Relaxed structures: Cu2CdGeTe4

Biaxial strain was applied to Cu2CdGeTe4 in the (001) plane. Positive strain is tensile. The atoms and the rest of the lattice relaxed, so that the only stress is the imposed one.

Cu2CdGeTe4 (I-42m), relaxed in SOGGA (VASP):
{"group": "I-42m", "cell": {"a": 6.109, "c": 11.839}, "sites": [["Cd", "2a", 0, 0, 0], ["Cu", "4d", 0, 0.5, 0.25], ["Ge", "2b", 0, 0, 0.5], ["Te", "8i", 0.2372, 0.2372, 0.6391]]}

Cu2CdGeTe4 (I-42m), -1.2% biaxial strain in the (001) plane, relaxed in r2SCAN (VASP):
{"group": "I-42m", "cell": {"a": 6.109, "c": 12.172}, "sites": [["Cd", "2a", 0, 0, 0], ["Cu", "4d", 0, 0.5, 0.25], ["Ge", "2b", 0, 0, 0.5], ["Te", "8i", 0.2359, 0.2359, 0.6372]]}

Cu2CdGeTe4 (I-42m), -1.2% biaxial strain in the (001) plane, relaxed in PBEsol (GPAW):
{"group": "I-42m", "cell": {"a": 6.048, "c": 12.08}, "sites": [["Cd", "2a", 0, 0, 0], ["Cu", "4d", 0, 0.5, 0.25], ["Ge", "2b", 0, 0, 0.5], ["Te", "8i", 0.2381, 0.2381, 0.638]]}

Cu2CdGeTe4 (I-42m), -1.2% biaxial strain in the (001) plane, relaxed in LDA (VASP):
{"group": "I-42m", "cell": {"a": 6.0, "c": 12.013}, "sites": [["Cd", "2a", 0, 0, 0], ["Cu", "4d", 0, 0.5, 0.25], ["Ge", "2b", 0, 0, 0.5], ["Te", "8i", 0.2389, 0.2389, 0.6388]]}

Cu2CdGeTe4 (I-42m), -1.2% biaxial strain in the (001) plane, relaxed in SOGGA (VASP):
{"group": "I-42m", "cell": {"a": 6.036, "c": 12.025}, "sites": [["Cd", "2a", 0, 0, 0], ["Cu", "4d", 0, 0.5, 0.25], ["Ge", "2b", 0, 0, 0.5], ["Te", "8i", 0.2375, 0.2375, 0.6386]]}

Cu2CdGeTe4 (I-42m), -1.2% biaxial strain in the (001) plane, relaxed in HSE06 (VASP):
{"group": "I-42m", "cell": {"a": 6.126, "c": 12.199}, "sites": [["Cd", "2a", 0, 0, 0], ["Cu", "4d", 0, 0.5, 0.25], ["Ge", "2b", 0, 0, 0.5], ["Te", "8i", 0.2343, 0.2343, 0.635]]}

Cu2CdGeTe4 (I-42m), +1.2% biaxial strain in the (001) plane, relaxed in r2SCAN (VASP):
{"group": "I-42m", "cell": {"a": 6.257, "c": 11.819}, "sites": [["Cd", "2a", 0, 0, 0], ["Cu", "4d", 0, 0.5, 0.25], ["Ge", "2b", 0, 0, 0.5], ["Te", "8i", 0.2352, 0.2352, 0.6381]]}

Cu2CdGeTe4 (I-42m), +1.2% biaxial strain in the (001) plane, relaxed in PBEsol (GPAW):
{"group": "I-42m", "cell": {"a": 6.195, "c": 11.711}, "sites": [["Cd", "2a", 0, 0, 0], ["Cu", "4d", 0, 0.5, 0.25], ["Ge", "2b", 0, 0, 0.5], ["Te", "8i", 0.2375, 0.2375, 0.639]]}

Cu2CdGeTe4 (I-42m), +1.2% biaxial strain in the (001) plane, relaxed in LDA (VASP):
{"group": "I-42m", "cell": {"a": 6.146, "c": 11.645}, "sites": [["Cd", "2a", 0, 0, 0], ["Cu", "4d", 0, 0.5, 0.25], ["Ge", "2b", 0, 0, 0.5], ["Te", "8i", 0.2383, 0.2383, 0.6398]]}

Cu2CdGeTe4 (I-42m), +1.2% biaxial strain in the (001) plane, relaxed in SOGGA (VASP):
{"group": "I-42m", "cell": {"a": 6.182, "c": 11.647}, "sites": [["Cd", "2a", 0, 0, 0], ["Cu", "4d", 0, 0.5, 0.25], ["Ge", "2b", 0, 0, 0.5], ["Te", "8i", 0.2369, 0.2369, 0.6396]]}

Cu2CdGeTe4 (I-42m), +1.2% biaxial strain in the (001) plane, relaxed in HSE06 (VASP):
{"group": "I-42m", "cell": {"a": 6.275, "c": 11.86}, "sites": [["Cd", "2a", 0, 0, 0], ["Cu", "4d", 0, 0.5, 0.25], ["Ge", "2b", 0, 0, 0.5], ["Te", "8i", 0.2334, 0.2334, 0.6359]]}

Cu2CdGeTe4 (I-42m), +2.4% biaxial strain in the (001) plane, relaxed in r2SCAN (VASP):
{"group": "I-42m", "cell": {"a": 6.332, "c": 11.639}, "sites": [["Cd", "2a", 0, 0, 0], ["Cu", "4d", 0, 0.5, 0.25], ["Ge", "2b", 0, 0, 0.5], ["Te", "8i", 0.2348, 0.2348, 0.6385]]}

Cu2CdGeTe4 (I-42m), +2.4% biaxial strain in the (001) plane, relaxed in PBEsol (GPAW):
{"group": "I-42m", "cell": {"a": 6.268, "c": 11.525}, "sites": [["Cd", "2a", 0, 0, 0], ["Cu", "4d", 0, 0.5, 0.25], ["Ge", "2b", 0, 0, 0.5], ["Te", "8i", 0.2371, 0.2371, 0.6395]]}

Cu2CdGeTe4 (I-42m), +2.4% biaxial strain in the (001) plane, relaxed in LDA (VASP):
{"group": "I-42m", "cell": {"a": 6.219, "c": 11.457}, "sites": [["Cd", "2a", 0, 0, 0], ["Cu", "4d", 0, 0.5, 0.25], ["Ge", "2b", 0, 0, 0.5], ["Te", "8i", 0.238, 0.238, 0.6403]]}

Cu2CdGeTe4 (I-42m), +2.4% biaxial strain in the (001) plane, relaxed in SOGGA (VASP):
{"group": "I-42m", "cell": {"a": 6.255, "c": 11.455}, "sites": [["Cd", "2a", 0, 0, 0], ["Cu", "4d", 0, 0.5, 0.25], ["Ge", "2b", 0, 0, 0.5], ["Te", "8i", 0.2366, 0.2366, 0.6402]]}

Cu2CdGeTe4 (I-42m), +2.4% biaxial strain in the (001) plane, relaxed in HSE06 (VASP):
{"group": "I-42m", "cell": {"a": 6.349, "c": 11.678}, "sites": [["Cd", "2a", 0, 0, 0], ["Cu", "4d", 0, 0.5, 0.25], ["Ge", "2b", 0, 0, 0.5], ["Te", "8i", 0.2329, 0.2329, 0.6364]]}

Cu2CdGeTe4 (I-42m), +2.4% biaxial strain in the (001) plane, other dimensions held, relaxed in r2SCAN (VASP):
{"group": "I-42m", "cell": {"a": 6.332, "c": 11.995}, "sites": [["Cd", "2a", 0, 0, 0], ["Cu", "4d", 0, 0.5, 0.25], ["Ge", "2b", 0, 0, 0.5], ["Te", "8i", 0.2348, 0.2348, 0.6377]]}

Cu2CdGeTe4 (I-42m), +2.4% biaxial strain in the (001) plane, other dimensions held, relaxed in PBEsol (GPAW):
{"group": "I-42m", "cell": {"a": 6.268, "c": 11.898}, "sites": [["Cd", "2a", 0, 0, 0], ["Cu", "4d", 0, 0.5, 0.25], ["Ge", "2b", 0, 0, 0.5], ["Te", "8i", 0.2371, 0.2371, 0.6388]]}

Cu2CdGeTe4 (I-42m), +2.4% biaxial strain in the (001) plane, other dimensions held, relaxed in LDA (VASP):
{"group": "I-42m", "cell": {"a": 6.219, "c": 11.831}, "sites": [["Cd", "2a", 0, 0, 0], ["Cu", "4d", 0, 0.5, 0.25], ["Ge", "2b", 0, 0, 0.5], ["Te", "8i", 0.238, 0.238, 0.6396]]}

Cu2CdGeTe4 (I-42m), +2.4% biaxial strain in the (001) plane, other dimensions held, relaxed in SOGGA (VASP):
{"group": "I-42m", "cell": {"a": 6.255, "c": 11.84}, "sites": [["Cd", "2a", 0, 0, 0], ["Cu", "4d", 0, 0.5, 0.25], ["Ge", "2b", 0, 0, 0.5], ["Te", "8i", 0.2365, 0.2365, 0.6394]]}

Cu2CdGeTe4 (I-42m), +2.4% biaxial strain in the (001) plane, other dimensions held, relaxed in HSE06 (VASP):
{"group": "I-42m", "cell": {"a": 6.349, "c": 12.03}, "sites": [["Cd", "2a", 0, 0, 0], ["Cu", "4d", 0, 0.5, 0.25], ["Ge", "2b", 0, 0, 0.5], ["Te", "8i", 0.2327, 0.2327, 0.6352]]}
